Relaxed structures: NaLiTa2O6

In NaLiTa2O6, every O atom was replaced by S or Se. Each began in the structure of NaLiTa2O6, and the atoms and the lattice relaxed within its symmetry.

NaLiTa2O6 (R3), relaxed in PBEsol (GPAW):
{"group": "R3", "cell": {"a": 5.355, "c": 13.742}, "sites": [["Li", "3a", 0, 0, 0.2151], ["Na", "3a", 0, 0, 0.7382], ["O", "9b", 0.004, 0.3987, 0.2605], ["O", "9b", 0.0095, 0.5814, 0.7625], ["Ta", "3a", 0, 0, 0.5022], ["Ta", "3a", 0, 0, 0.999]]}

NaLiTa2S6 (R3), relaxed in PBEsol (GPAW):
{"group": "R3", "cell": {"a": 6.453, "c": 16.488}, "sites": [["Li", "3a", 0, 0, 0.7901], ["Na", "3a", 0, 0, 0.2753], ["S", "9b", 0.0396, 0.3341, 0.07], ["S", "9b", 0.0717, 0.7328, 0.5688], ["Ta", "3a", 0, 0, 0.4956], ["Ta", "3a", 0, 0, 0.999]]}

NaLiTa2Se6 (R3), relaxed in PBEsol (GPAW):
{"group": "R3", "cell": {"a": 6.749, "c": 17.168}, "sites": [["Li", "3a", 0, 0, 0.2062], ["Na", "3a", 0, 0, 0.7176], ["Se", "9b", 0.0024, 0.6075, 0.765], ["Se", "9b", 0.0334, 0.3368, 0.5963], ["Ta", "3a", 0, 0, 0.0063], ["Ta", "3a", 0, 0, 0.5094]]}

NaLiTa2Se6 (R3), relaxed in LDA (SIESTA):
{"group": "R3", "cell": {"a": 6.655, "c": 17.02}, "sites": [["Li", "3a", 0, 0, 0.2056], ["Na", "3a", 0, 0, 0.7148], ["Se", "9b", 0.0018, 0.6126, 0.7655], ["Se", "9b", 0.0295, 0.3377, 0.5968], ["Ta", "3a", 0, 0, 0.0067], ["Ta", "3a", 0, 0, 0.5097]]}
